Crystal record: TiMoC (I-4m2)

The starting structure is that of Ti2N (I4_1/amd), with N replaced by C and half of the Ti replaced by Mo in one ordered arrangement.

The geometry is from PBE (VASP, 520 eV cutoff) under symmetry constraints. Values from the machine-learned potential PET-OMat-S follow a separate relaxation.

Computing times, on virtual CPUs of a shared server
Method | k-points | One run
PBE (VASP) | 11×11×11 | 3.9 min on 1 CPU
PET-OMat-S | n/a | under 1 s on 1 CPU
One run is the wall time to compute the 6-atom cell from scratch, at fixed geometry with those k-points, plus any analysis of its bands, orbitals and charges, which differs between methods.

The density of states is a broadened average over interpolated bands, and can be 20% or more from the value at the Fermi level itself. The formation energy's elemental references include diamond-cubic C.

Property | PBE | PET-OMat-S
Formation energy (eV/atom) | −0.435 | −0.414
Volume per atom (Å³) | 13.01 | 12.97
Bulk modulus (GPa) | n/a | 189
Density of states at E_F (states/eV per atom) | 0.59 | n/a

It has no band gap in PBE, and the states at the Fermi level are mainly Ti d and Mo d.

At 0 K, PET-OMat-S finds no imaginary vibration in a supercell of 48 atoms.

{"space_group": "I-4m2 (No. 119)", "abc_angstrom": [4.267, 4.267, 8.577], "angles": [90, 90, 90], "sites": [["C", "2c", 0, 0.5, 0.25], ["C", "2a", 0, 0, 0], ["Ti", "4e", 0, 0, 0.2438], ["Mo", "4f", 0, 0.5, 0.0166]]}